Zr2AgAs4 (P-4m2)

Zr2AgAs4 was derived from Zr2CuAs4 (P-4m2) by replacing Cu by Ag.

r2SCAN: meta-GGA DFT (our DFT code), gave the structure
HSE06: hybrid DFT (our DFT code), relaxed for itself
PBEsol: plane-wave DFT (our DFT code), relaxed for itself

Computing times, on virtual CPUs of a shared AMD EPYC server
Method | k-points | One run
r2SCAN (our DFT code) | 10×10×4 | 72 s on 1 CPU
PBEsol (our DFT code) | 10×10×4 | 47 s on 1 CPU
r2SCAN (our DFT code, second run) | 10×10×4 | 36 s on 1 CPU
OFR2 (VASP) | 10×10×4 | not given
HSE06 (our DFT code) | 8×8×3 | 58 s on 4 CPUs
HSE12s+SOC (our DFT code) | 8×8×3 | 98 s on 16 CPUs
One run is the wall time to compute the 7-atom cell from scratch, at fixed geometry with those k-points, plus any analysis of its bands, orbitals and charges, which differs between methods.

HSE06 tends to make a metal's bands too wide and its moments too large, so a GGA is often nearer to measurement. The density of states is a broadened average over interpolated bands, and can be 20% or more from the value at the Fermi level itself.

Property | Method and value
Formation energy (eV/atom) | r2SCAN gives −0.764, HSE06 gives −0.793, PBEsol gives −0.708
Volume per atom (Å³) | r2SCAN gives 19.92, HSE06 gives 19.76, PBEsol gives 19.21
Bulk modulus (GPa) | HSE06 gives 99, PBEsol gives 109
Density of states at E_F (states/eV per atom) | r2SCAN gives 0.17, HSE06 gives 0.15, PBEsol gives 0.21
Shear modulus (GPa) | HSE06 gives 55, PBEsol gives 54
Debye temperature from elasticity (K) | HSE06 gives 341, PBEsol gives 336

It has no band gap in r2SCAN, and the states at the Fermi level are mainly Zr d and As p. It has none in HSE06 or HSE12s+SOC either.

At 0 K, r2SCAN finds no imaginary vibration at the zone centre.

The crystal is tetragonal (P-4m2). Its primitive cell in JSON:
{"lattice_angstrom": [[-3.7402, 0.0, 0.0], [0.0, -3.7402, 0.0], [0.0, 0.0, 9.9658]], "species": ["Ag", "As", "As", "As", "As", "Zr", "Zr"], "fractional": [[0.0, 0.0, 0.0], [0.5, 0.5, 0.5], [0.0, 0.0, 0.5], [0.0, 0.5, 0.8129], [0.5, 0.0, 0.1871], [0.0, 0.5, 0.2852], [0.5, 0.0, 0.7148]]}